Relaxed structures: MoSiC2

In MoSiC2, every Mo atom was replaced by Nb, Ta or W. Each began in the structure of MoSiC2, and the atoms and the lattice relaxed within its symmetry.

MoSiC2 (P63mc), relaxed in BEEF-vdW (VASP):
{"group": "P6_3mc", "cell": {"a": 3.111, "c": 11.21}, "sites": [["C", "2a", 0, 0, 0.0156], ["C", "2b", "1/3", "2/3", 0.2393], ["Mo", "2b", "1/3", "2/3", 0.4313], ["Si", "2a", 0, 0, 0.1898]]}

MoSiC2 (P63mc), relaxed in SCAN (VASP):
{"group": "P6_3mc", "cell": {"a": 3.097, "c": 11.142}, "sites": [["C", "2a", 0, 0, 0.0153], ["C", "2b", "1/3", "2/3", 0.2394], ["Mo", "2b", "1/3", "2/3", 0.4315], ["Si", "2a", 0, 0, 0.1897]]}

NbSiC2 (P63mc), relaxed in BEEF-vdW (VASP):
{"group": "P6_3mc", "cell": {"a": 3.202, "c": 11.164}, "sites": [["C", "2a", 0, 0, 0.015], ["C", "2b", "1/3", "2/3", 0.2381], ["Nb", "2b", "1/3", "2/3", 0.4338], ["Si", "2a", 0, 0, 0.1891]]}

NbSiC2 (P63mc), relaxed in SCAN (VASP):
{"group": "P6_3mc", "cell": {"a": 3.194, "c": 11.081}, "sites": [["C", "2a", 0, 0, 0.0146], ["C", "2b", "1/3", "2/3", 0.2382], ["Nb", "2b", "1/3", "2/3", 0.4343], ["Si", "2a", 0, 0, 0.1888]]}

TaSiC2 (P63mc), relaxed in r2SCAN (our DFT code):
{"group": "P6_3mc", "cell": {"a": 3.202, "c": 11.058}, "sites": [["C", "2a", 0, 0, 0.0138], ["C", "2b", "1/3", "2/3", 0.2391], ["Si", "2a", 0, 0, 0.1882], ["Ta", "2b", "1/3", "2/3", 0.4349]]}

TaSiC2 (P63mc), relaxed in BEEF-vdW (VASP):
{"group": "P6_3mc", "cell": {"a": 3.208, "c": 11.148}, "sites": [["C", "2a", 0, 0, 0.0145], ["C", "2b", "1/3", "2/3", 0.2385], ["Si", "2a", 0, 0, 0.1889], ["Ta", "2b", "1/3", "2/3", 0.4341]]}

TaSiC2 (P63mc), relaxed in SCAN (VASP):
{"group": "P6_3mc", "cell": {"a": 3.193, "c": 11.028}, "sites": [["C", "2a", 0, 0, 0.0136], ["C", "2b", "1/3", "2/3", 0.2392], ["Si", "2a", 0, 0, 0.1885], ["Ta", "2b", "1/3", "2/3", 0.4346]]}

WSiC2 (P63mc), relaxed in BEEF-vdW (VASP):
{"group": "P6_3mc", "cell": {"a": 3.105, "c": 11.285}, "sites": [["C", "2a", 0, 0, 0.0165], ["C", "2b", "1/3", "2/3", 0.2394], ["Si", "2a", 0, 0, 0.1899], ["W", "2b", "1/3", "2/3", 0.4303]]}

WSiC2 (P63mc), relaxed in SCAN (VASP):
{"group": "P6_3mc", "cell": {"a": 3.088, "c": 11.193}, "sites": [["C", "2a", 0, 0, 0.0158], ["C", "2b", "1/3", "2/3", 0.2397], ["Si", "2a", 0, 0, 0.1898], ["W", "2b", "1/3", "2/3", 0.4307]]}
